Computed properties of Al4Ga8C3 (C2)

This crystal was derived from Ga4C (R-3m; itself made from B4C by substitution) by replacing 33.3% of the Ga by Al in an ordered pattern.

How was it computed?
PBE: plane-wave DFT (GPAW), gave the structure
SevenNet-l3i5: machine-learned potential, relaxed for itself

Computing times, on virtual CPUs of a shared server
Method | k-points | One run
PBE (GPAW) | 5×5×5 | 3.8 min on 2 CPUs
SevenNet-l3i5 | n/a | under 1 s on 1 CPU
One run is the wall time to compute the 15-atom cell from scratch, at fixed geometry with those k-points, plus any analysis of its bands, orbitals and charges, which differs between methods.

The density of states is a broadened average over interpolated bands, and can be 20% or more from the value at the Fermi level itself. The formation energy's elemental references include diamond-cubic C.

Where are the atoms?
The crystal is monoclinic (C2). Its primitive cell in extended XYZ format, in Å:
15
Lattice="3.8032 2.1958 5.8531 -3.8332 2.1724 5.8815 -0.0353 -4.4058 5.8815" pbc="T T T"
C 0.003 -0.053 10.144
C -0.021 -0.067 7.472
C -0.021 -0.039 8.808
Ga -1.666 -0.904 11.252
Ga -0.04 1.809 11.219
Ga 1.551 0.953 6.364
Ga -1.612 0.902 6.398
Ga 2.475 1.416 3.94
Ga -0.017 -2.837 3.994
Ga -2.529 -1.473 13.676
Ga 2.4 -1.441 13.622
Al 1.549 -0.905 11.178
Al -0.056 -1.832 6.438
Al -2.453 1.402 3.976
Al -0.053 2.787 13.64

What does the calculation predict?
Method | Formation energy (eV/atom) | Volume per atom (Å³) | Bulk modulus (GPa) | Density of states within 0.4 eV of E_F (states/eV per atom)
PBE | 0.285 | 19.70 | n/a | 0.26
SevenNet-l3i5 | 0.204 | 19.42 | 54 | n/a

It has no band gap in PBE, and the states at the Fermi level are mainly Ga p and Ga s.

What is known of its stability?
At 0 K, SevenNet-l3i5 finds no imaginary vibration at the zone centre. In PBE it is unstable against its elements.